Relaxed structures: Cd3SeTe2

Films of Cd3SeTe2 with (010) faces were cut to different thicknesses. Each has the bulk's composition, and bare surfaces. Indices refer to the conventional cell of the ordered crystal (Cc). On the cubic axes of the simpler crystal in which Se and Te aren't told apart, (010) is of the type {110}. The in-plane lattice was held at the bulk's, and all atoms relaxed.

Cd3SeTe2 (Cc), relaxed in HSE06:
{"group": "Cc", "cell": {"a": 7.864, "b": 13.626, "c": 7.859, "beta": 109.41}, "sites": [["Cd", "4a", 0.0036, 0.2408, 0.5165], ["Cd", "4a", 0.0235, 0.4165, 0.0175], ["Cd", "4a", 0.4998, 0.4242, 0.4993], ["Se", "4a", 0.3839, 0.4196, 0.1365], ["Te", "4a", 0.3831, 0.0845, 0.1357], ["Te", "4a", 0.3842, 0.2529, 0.6353]]}

The (010) surface of Cd3SeTe2 (Cc), 6.7 Å film, relaxed in HSE06:
12
Lattice="7.8596 -0.0003 0 -2.6134 7.4163 0 0 0 17.6937" pbc="T T F"
Te 5.193 4.561 6.31
Se 2.523 0.886 6.522
Cd 2.754 3.429 6.992
Cd -2.412 7.238 6.991
Cd 3.596 0.126 8.831
Te 6.321 0.979 8.847
Te 1.085 4.688 8.847
Cd 6.219 3.834 8.862
Cd 2.825 3.529 10.702
Cd -2.483 7.137 10.702
Se 5.147 4.594 11.172
Te 2.569 0.853 11.384

The (010) surface of Cd3SeTe2 (Cc), 6.7 Å film, relaxed in PBEsol:
12
Lattice="7.7734 -0.0005 0 -2.5848 7.336 0 0 0 17.6937" pbc="T T F"
Te 5.144 4.505 6.331
Se 2.507 0.868 6.509
Cd 2.733 3.382 7.049
Cd -2.373 7.153 7.049
Cd 3.533 0.141 8.821
Te 6.233 0.982 8.847
Te 1.054 4.65 8.847
Cd 6.128 3.809 8.872
Cd 2.806 3.485 10.645
Cd -2.446 7.05 10.645
Se 5.101 4.536 11.184
Te 2.55 0.837 11.363

The (010) surface of Cd3SeTe2 (Cc), 6.7 Å film, relaxed in r2SCAN:
12
Lattice="7.8518 -0.0013 0 -2.6117 7.408 0 0 0 17.6937" pbc="T T F"
Te 5.188 4.554 6.294
Se 2.525 0.881 6.523
Cd 2.761 3.42 7.017
Cd -2.402 7.221 7.017
Cd 3.578 0.136 8.842
Te 6.306 0.983 8.847
Te 1.075 4.688 8.847
Cd 6.198 3.839 8.851
Cd 2.829 3.517 10.677
Cd -2.471 7.125 10.677
Se 5.145 4.585 11.171
Te 2.568 0.851 11.399

The (010) surface of Cd3SeTe2 (Cc), 13.5 Å film, relaxed in HSE06:
24
Lattice="7.8596 -0.0003 0 -2.6134 7.4163 0 0 0 24.4322" pbc="T T F"
Te 5.223 4.528 6.301
Se 2.558 0.873 6.378
Cd -2.317 7.19 7.024
Cd 2.818 3.365 7.072
Cd 3.746 0.022 8.564
Te 6.408 0.92 8.849
Cd 6.319 3.759 8.776
Te 1.164 4.631 8.914
Te 2.501 0.911 11.005
Se 5.109 4.611 11.054
Cd 5.109 7.289 11.157
Cd 2.558 3.753 11.261
Cd 6.488 3.752 13.171
Cd 1.179 7.289 13.276
Te 6.431 0.911 13.427
Se 1.18 4.611 13.378
Te 5.094 4.631 15.518
Te 2.478 0.92 15.583
Cd 2.389 3.76 15.656
Cd 7.675 0.022 15.869
Cd -1.112 3.365 17.36
Cd 1.613 7.19 17.408
Se 6.488 0.873 18.054
Te 1.294 4.528 18.131

The (010) surface of Cd3SeTe2 (Cc), 13.5 Å film, relaxed in PBEsol:
24
Lattice="7.7734 -0.0005 0 -2.5848 7.336 0 0 0 24.4322" pbc="T T F"
Se 2.534 0.862 6.405
Te 5.171 4.474 6.35
Cd -2.274 7.102 7.123
Cd 2.8 3.317 7.17
Cd 3.694 0.029 8.585
Cd 6.242 3.723 8.809
Te 6.329 0.914 8.902
Te 1.143 4.589 8.967
Te 2.472 0.904 11.004
Se 5.051 4.561 11.061
Cd 5.052 7.21 11.179
Cd 2.531 3.713 11.279
Cd 6.418 3.713 13.153
Cd 1.165 7.21 13.253
Te 6.359 0.904 13.428
Se 1.164 4.562 13.371
Te 2.442 0.914 15.53
Te 5.03 4.589 15.466
Cd 2.356 3.723 15.624
Cd 7.581 0.029 15.847
Cd -1.086 3.317 17.263
Cd 1.612 7.102 17.31
Se 6.421 0.862 18.028
Te 1.284 4.474 18.082

The (010) surface of Cd3SeTe2 (Cc), 13.5 Å film, relaxed in r2SCAN:
24
Lattice="7.8518 -0.0013 0 -2.6117 7.408 0 0 0 24.4322" pbc="T T F"
Te 5.219 4.52 6.296
Se 2.557 0.872 6.372
Cd 2.827 3.351 7.108
Cd -2.3 7.172 7.056
Cd 3.736 0.025 8.56
Cd 6.305 3.759 8.774
Te 6.398 0.921 8.857
Te 1.158 4.629 8.928
Te 2.496 0.913 11.001
Se 5.1 4.606 11.05
Cd 5.099 7.28 11.162
Cd 2.555 3.751 11.272
Cd 6.481 3.75 13.16
Cd 1.174 7.281 13.27
Te 6.422 0.912 13.431
Se 1.175 4.607 13.382
Te 5.084 4.628 15.504
Te 2.472 0.921 15.575
Cd 2.379 3.76 15.658
Cd 7.662 0.025 15.872
Cd -1.099 3.352 17.324
Cd 1.626 7.171 17.376
Se 6.483 0.871 18.06
Te 1.293 4.52 18.136

The (010) surface of Cd3SeTe2 (Cc), 20.2 Å film, relaxed in HSE06:
36
Lattice="7.8596 -0.0003 0 -2.6134 7.4163 0 0 0 31.1707" pbc="T T F"
Te 5.256 4.509 6.263
Se 2.588 0.849 6.355
Cd 2.846 3.348 7.014
Cd -2.294 7.173 6.981
Cd 3.761 0.012 8.557
Cd 6.339 3.746 8.748
Te 6.43 0.906 8.803
Te 1.186 4.615 8.847
Te 2.529 0.889 11.007
Se 5.137 4.593 11.028
Cd 5.134 7.271 11.1
Cd 2.585 3.736 11.174
Cd 6.503 3.746 13.173
Se 1.193 4.605 13.277
Cd 1.187 7.281 13.317
Te 6.435 0.905 13.355
Cd 2.461 3.709 15.45
Te 5.144 4.596 15.529
Te 2.521 0.888 15.642
Cd 7.698 0 15.721
Te 1.199 4.614 17.815
Se 6.43 0.896 17.894
Cd 6.423 3.572 17.854
Cd 3.88 0.038 17.998
Cd 7.821 0.028 19.996
Se 2.514 0.885 20.143
Cd 2.511 3.563 20.071
Te 5.152 4.597 20.163
Te 6.422 0.906 22.324
Cd 3.715 0.038 22.423
Te 1.193 4.614 22.368
Cd 6.385 3.72 22.613
Cd 2.942 3.464 24.189
Cd -2.39 7.056 24.157
Se 5.211 4.557 24.816
Te 2.633 0.801 24.908

The (010) surface of Cd3SeTe2 (Cc), 20.2 Å film, relaxed in PBEsol:
36
Lattice="7.7734 -0.0005 0 -2.5848 7.336 0 0 0 31.1707" pbc="T T F"
Te 5.206 4.454 6.349
Se 2.568 0.835 6.422
Cd 2.829 3.3 7.146
Cd -2.252 7.084 7.114
Cd 3.708 0.021 8.623
Cd 6.26 3.71 8.821
Te 6.35 0.901 8.888
Te 1.164 4.573 8.931
Te 2.499 0.881 11.05
Se 5.08 4.543 11.077
Cd 2.558 3.696 11.223
Cd 5.075 7.191 11.152
Cd 6.432 3.705 13.198
Se 1.177 4.557 13.301
Cd 1.171 7.204 13.339
Te 6.363 0.897 13.385
Cd 2.434 3.668 15.447
Te 5.088 4.546 15.528
Te 2.494 0.878 15.642
Cd 7.613 0 15.724
Cd 6.35 3.535 17.831
Te 1.184 4.565 17.785
Se 6.356 0.889 17.869
Cd 3.838 0.037 17.973
Cd 7.737 0.028 19.947
Cd 2.481 3.524 20.018
Se 2.486 0.875 20.094
Te 5.094 4.549 20.12
Te 6.343 0.905 22.239
Cd 3.666 0.042 22.35
Te 1.171 4.569 22.283
Cd 6.302 3.689 22.548
Cd -2.35 6.968 24.025
Cd 2.928 3.415 24.057
Se 5.162 4.503 24.749
Te 2.611 0.786 24.821

The (010) surface of Cd3SeTe2 (Cc), 20.2 Å film, relaxed in r2SCAN:
36
Lattice="7.8518 -0.0013 0 -2.6117 7.408 0 0 0 31.1707" pbc="T T F"
Te 5.253 4.5 6.261
Se 2.589 0.846 6.356
Cd -2.278 7.153 7.018
Cd 2.857 3.334 7.052
Cd 3.751 0.017 8.564
Cd 6.326 3.744 8.75
Te 6.42 0.905 8.814
Te 1.18 4.612 8.861
Te 2.524 0.89 11.014
Se 5.131 4.588 11.028
Cd 5.124 7.261 11.108
Cd 2.584 3.734 11.183
Cd 6.497 3.742 13.167
Se 1.189 4.601 13.278
Cd 1.181 7.273 13.324
Te 6.426 0.905 13.362
Cd 2.456 3.705 15.445
Te 5.138 4.59 15.522
Te 2.518 0.887 15.649
Cd 7.688 0 15.726
Cd 6.412 3.568 17.847
Te 1.195 4.61 17.809
Se 6.421 0.897 17.892
Cd 3.877 0.039 18.004
Cd 7.816 0.029 19.988
Se 2.511 0.884 20.142
Cd 2.504 3.558 20.063
Te 5.144 4.593 20.157
Te 6.412 0.908 22.31
Cd 3.705 0.041 22.421
Te 1.188 4.61 22.356
Cd 6.371 3.72 22.607
Cd -2.375 7.039 24.119
Cd 2.954 3.448 24.153
Se 5.209 4.549 24.815
Te 2.633 0.797 24.91
